Crystal record: MgGdIr4 (F-43m)

MgGdIr4 was modelled from MgGdNi4 (F-43m) by replacing Ni by Ir.

VASP relaxed the cell in PBEsol, with PBE PAW potentials (Mg, Gd, Ir), a 500 eV cutoff, Gaussian smearing of 0.1 eV. A copy was also relaxed with the machine-learned potential PET-OMat-S.

Computing times, on virtual CPUs of a shared Intel Xeon server
Method | k-points | One run
PBEsol (VASP) | 9×9×9 | 60 s on 6 CPUs
PET-OMat-S | n/a | under 1 s on 1 CPU
One run is the wall time to compute the 6-atom cell from scratch, at fixed geometry with those k-points, plus any analysis of its bands, orbitals and charges, which differs between methods.

PBEsol: Without U the 4f levels lie too near the Fermi level. The density of states is a broadened average over interpolated bands, and can be 20% or more from the value at the Fermi level itself. Bulk MgGdIr4 was computed with parallel spins. At its relaxed geometry under PBEsol, one antiparallel start ends within 15 meV per magnetic atom, so the true order is left open.

The crystal is cubic, F-43m (No. 216), with a = 7.418 Å. Its sites are Mg 4c (1/4, 1/4, 1/4); Ir 16e (0.125, 0.125, 0.625); Gd 4a (0, 0, 0).

Property | Method and value
Formation energy (eV/atom) | PBEsol gives −0.497, PET-OMat-S gives −0.521
Spin moment per atom (μB) | PBEsol gives 1.15
Volume per atom (Å³) | PBEsol gives 17.00, PET-OMat-S gives 17.53
Bulk modulus (GPa) | PET-OMat-S gives 195
Density of states at E_F (states/eV per atom) | PBEsol gives 0.93

It has no band gap in PBEsol, and the states at the Fermi level are mainly Ir d.

At 0 K, PET-OMat-S finds no imaginary vibration in a supercell of 48 atoms.